Monoclinic GeWO5 from first principles

GeWO5 was modelled from SnWO5 (Cm; itself made from Ta2O5 by substitution) by replacing Sn by Ge.

Method
The geometry is from PBEsol (our DFT code, 420 eV cutoff) under symmetry constraints. Single-point runs followed with the hybrid HSE06@PBE (GPAW). Values from the machine-learned potential SevenNet-l3i5 follow a separate relaxation.

Computing times, on virtual CPUs of a shared Intel Xeon (Granite Rapids) server
Method | k-points | One run
PBEsol (our DFT code) | 4×4×4 | 2.8 min on 1 CPU
r2SCAN (VASP) | 4×4×4 | not given
HSE06@PBE (GPAW) | 2×2×2 | not given
SevenNet-l3i5 | n/a | 2.2 s on 1 CPU
One run is the wall time to compute the 21-atom cell from scratch, at fixed geometry with those k-points, plus any analysis of its bands, orbitals and charges, which differs between methods.

A machine-learned potential finds that this structure, once disturbed, distorts and gains at least 6 meV per atom. Spin-orbit coupling is left out of the properties listed below, though the crystal holds W.

Structure
The crystal is monoclinic, Cm (No. 8), with a = 12.230 Å, b = 6.998 Å, c = 6.769 Å, β = 122.7°. Its sites are O 2a (0.0451, 0, 0.934), 2a (0.1725, 0, 0.694), 4b (0.1312, 0.219, 0.346), 4b (0.3604, 0.183, 0.075), 4b (0.1408, 0.279, 0.957), 2a (0.2918, 0, 0.321), 4b (0.3755, 0.185, 0.715), 2a (0.5446, 0, 0.120), 2a (0.6880, 0, 0.681), 2a (0.8047, 0, 0.338), 2a (0.9098, 0, 0.060); Ge 2a (0.2388, 0, 0.517), 2a (0.6932, 0, 0.430), 2a (0.7376, 0, 0.010); W 4b (0.4879, 0.263, 0.011), 2a (0.2322, 0, 0.008).

Properties
Property | Method and value
Band gap (eV) | PBEsol gives 2.13, HSE06@PBE gives 4.02
Formation energy (eV/atom) | PBEsol gives −1.824
Volume per atom (Å³) | PBEsol gives 11.61, SevenNet-l3i5 gives 12.19
Harmonic-mean electron mass (m_e) | PBEsol gives 1.397

In PBEsol the gap is indirect; the valence edge is mainly O p; the conduction edge is mainly W d and O p.

Stability
At 0 K, SevenNet-l3i5 finds it unstable, with imaginary vibration at the zone centre (down to 146i cm⁻¹).